Relaxed structures: Ti2Si3

In Ti2Si3, one Ti atom in 12 (11-fold site) was replaced by Sc, V or Zr. All runs used one cell of 30 atoms, in which the atoms and the lattice relaxed.

Ti2Si3 (Fmmm), relaxed in r2SCAN:
{"group": "Fmmm", "cell": {"a": 6.89, "b": 7.053, "c": 12.047}, "sites": [["Si", "8i", 0, 0, 0.1871], ["Si", "16n", 0.1952, 0, 0.4037], ["Ti", "8f", 0.25, 0.25, 0.25], ["Ti", "8h", 0, 0.2212, 0]]}

Ti2Si3 (Fmmm), relaxed in PBEsol:
{"group": "Fmmm", "cell": {"a": 6.853, "b": 7.016, "c": 11.977}, "sites": [["Si", "8i", 0, 0, 0.188], ["Si", "16n", 0.1938, 0, 0.4032], ["Ti", "8f", 0.25, 0.25, 0.25], ["Ti", "8h", 0, 0.2199, 0]]}

Ti2Si3 (Fmmm), relaxed in r2SCAN+SOC:
{"group": "Fmmm", "cell": {"a": 6.888, "b": 7.054, "c": 12.046}, "sites": [["Si", "8i", 0, 0, 0.187], ["Si", "16n", 0.1951, 0, 0.4037], ["Ti", "8f", 0.25, 0.25, 0.25], ["Ti", "8h", 0, 0.2211, 0]]}

Sc substituting for Ti (11-fold site) in Ti2Si3 (Fmmm), 1 in 12, relaxed in r2SCAN:
{"group": "Fmm2", "cell": {"a": 12.054, "b": 20.711, "c": 7.12}, "sites": [["Sc", "4a", 0, 0, 0.4475], ["Si", "8d", 0.1904, 0, 0.6713], ["Si", "16e", 0.0964, 0.2312, 0.6663], ["Si", "16e", 0.0965, 0.1019, 0.671], ["Si", "16e", 0.097, 0.0664, 0.1607], ["Si", "16e", 0.1874, 0.1674, 0.1657], ["Ti", "4a", 0, 0, 0.8905], ["Ti", "8b", 0.25, 0.25, 0.4167], ["Ti", "8c", 0, 0.1672, 0.386], ["Ti", "8c", 0, 0.1681, 0.9462], ["Ti", "16e", 0.2482, 0.0843, 0.4167]]}

Sc substituting for Ti (11-fold site) in Ti2Si3 (Fmmm), 1 in 12, relaxed in PBEsol:
{"group": "Fmm2", "cell": {"a": 11.985, "b": 20.598, "c": 7.079}, "sites": [["Sc", "4a", 0, 0, 0.4484], ["Si", "8d", 0.1914, 0, 0.671], ["Si", "16e", 0.0969, 0.2308, 0.6663], ["Si", "16e", 0.097, 0.1023, 0.6709], ["Si", "16e", 0.0975, 0.0658, 0.1609], ["Si", "16e", 0.1883, 0.1673, 0.1657], ["Ti", "4a", 0, 0, 0.8896], ["Ti", "8b", 0.25, 0.25, 0.4166], ["Ti", "8c", 0, 0.167, 0.385], ["Ti", "8c", 0, 0.168, 0.9472], ["Ti", "16e", 0.2482, 0.0843, 0.4167]]}

Sc substituting for Ti (11-fold site) in Ti2Si3 (Fmmm), 1 in 12, relaxed in r2SCAN+SOC:
{"group": "Fmm2", "cell": {"a": 12.049, "b": 20.716, "c": 7.12}, "sites": [["Sc", "4a", 0, 0, 0.4476], ["Si", "8d", 0.1904, 0, 0.6714], ["Si", "16e", 0.0964, 0.2312, 0.6663], ["Si", "16e", 0.0965, 0.1019, 0.671], ["Si", "16e", 0.097, 0.0664, 0.1607], ["Si", "16e", 0.1874, 0.1674, 0.1657], ["Ti", "4a", 0, 0, 0.8904], ["Ti", "8b", 0.25, 0.25, 0.4167], ["Ti", "8c", 0, 0.1672, 0.3858], ["Ti", "8c", 0, 0.1681, 0.9464], ["Ti", "16e", 0.2482, 0.0844, 0.4167]]}

V substituting for Ti (11-fold site) in Ti2Si3 (Fmmm), 1 in 12, relaxed in r2SCAN:
{"group": "Fmm2", "cell": {"a": 12.058, "b": 20.642, "c": 7.006}, "sites": [["Si", "8d", 0.1849, 0, 0.6636], ["Si", "16e", 0.0956, 0.0639, 0.1705], ["Si", "16e", 0.0962, 0.232, 0.667], ["Si", "16e", 0.0964, 0.1017, 0.6642], ["Si", "16e", 0.1864, 0.1661, 0.1673], ["Ti", "4a", 0, 0, 0.8832], ["Ti", "8b", 0.25, 0.25, 0.4167], ["Ti", "8c", 0, 0.1654, 0.9457], ["Ti", "8c", 0, 0.1663, 0.3887], ["Ti", "16e", 0.2487, 0.0826, 0.9166], ["V", "4a", 0, 0, 0.445]]}

V substituting for Ti (11-fold site) in Ti2Si3 (Fmmm), 1 in 12, relaxed in PBEsol:
{"group": "Fmm2", "cell": {"a": 11.984, "b": 20.543, "c": 6.969}, "sites": [["Si", "8d", 0.1857, 0, 0.6637], ["Si", "16e", 0.0961, 0.0635, 0.1704], ["Si", "16e", 0.0967, 0.2316, 0.667], ["Si", "16e", 0.0969, 0.1023, 0.6642], ["Si", "16e", 0.1876, 0.1661, 0.1673], ["Ti", "4a", 0, 0, 0.8826], ["Ti", "8b", 0.25, 0.25, 0.4168], ["Ti", "8c", 0, 0.1655, 0.9469], ["Ti", "8c", 0, 0.1664, 0.3874], ["Ti", "16e", 0.2486, 0.0826, 0.9165], ["V", "4a", 0, 0, 0.4458]]}

V substituting for Ti (11-fold site) in Ti2Si3 (Fmmm), 1 in 12, relaxed in r2SCAN+SOC:
{"group": "Fmm2", "cell": {"a": 12.055, "b": 20.64, "c": 7.007}, "sites": [["Si", "8d", 0.1849, 0, 0.6636], ["Si", "16e", 0.0956, 0.0639, 0.1705], ["Si", "16e", 0.0962, 0.2321, 0.667], ["Si", "16e", 0.0964, 0.1017, 0.6641], ["Si", "16e", 0.1865, 0.1661, 0.1673], ["Ti", "4a", 0, 0, 0.8836], ["Ti", "8b", 0.25, 0.25, 0.4167], ["Ti", "8c", 0, 0.1655, 0.9455], ["Ti", "8c", 0, 0.1664, 0.3889], ["Ti", "16e", 0.2487, 0.0826, 0.9166], ["V", "4a", 0, 0, 0.4445]]}

Zr substituting for Ti (11-fold site) in Ti2Si3 (Fmmm), 1 in 12, relaxed in r2SCAN:
{"group": "Fmm2", "cell": {"a": 12.059, "b": 20.747, "c": 7.107}, "sites": [["Si", "8d", 0.1904, 0, 0.6717], ["Si", "16e", 0.0963, 0.2317, 0.6661], ["Si", "16e", 0.0968, 0.1023, 0.6716], ["Si", "16e", 0.097, 0.0673, 0.1596], ["Si", "16e", 0.1881, 0.1675, 0.1659], ["Ti", "4a", 0, 0, 0.8921], ["Ti", "8b", 0.25, 0.25, 0.4166], ["Ti", "8c", 0, 0.1669, 0.3872], ["Ti", "8c", 0, 0.1682, 0.9454], ["Ti", "16e", 0.2476, 0.084, 0.4169], ["Zr", "4a", 0, 0, 0.4453]]}

Zr substituting for Ti (11-fold site) in Ti2Si3 (Fmmm), 1 in 12, relaxed in PBEsol:
{"group": "Fmm2", "cell": {"a": 11.988, "b": 20.626, "c": 7.07}, "sites": [["Si", "8d", 0.1915, 0, 0.6715], ["Si", "16e", 0.0968, 0.2312, 0.6661], ["Si", "16e", 0.0973, 0.1027, 0.6717], ["Si", "16e", 0.0976, 0.0665, 0.1595], ["Si", "16e", 0.1889, 0.1674, 0.1659], ["Ti", "4a", 0, 0, 0.8907], ["Ti", "8b", 0.25, 0.25, 0.4166], ["Ti", "8c", 0, 0.1668, 0.3861], ["Ti", "8c", 0, 0.1682, 0.9466], ["Ti", "16e", 0.2474, 0.084, 0.4169], ["Zr", "4a", 0, 0, 0.4466]]}

Zr substituting for Ti (11-fold site) in Ti2Si3 (Fmmm), 1 in 12, relaxed in r2SCAN+SOC:
{"group": "Fmm2", "cell": {"a": 12.059, "b": 20.737, "c": 7.109}, "sites": [["Si", "8d", 0.1903, 0, 0.6716], ["Si", "16e", 0.0963, 0.2316, 0.6661], ["Si", "16e", 0.0968, 0.1023, 0.6716], ["Si", "16e", 0.097, 0.0672, 0.1596], ["Si", "16e", 0.1881, 0.1675, 0.1659], ["Ti", "4a", 0, 0, 0.892], ["Ti", "8b", 0.25, 0.25, 0.4166], ["Ti", "8c", 0, 0.1669, 0.387], ["Ti", "8c", 0, 0.1682, 0.9455], ["Ti", "16e", 0.2476, 0.084, 0.4169], ["Zr", "4a", 0, 0, 0.4454]]}
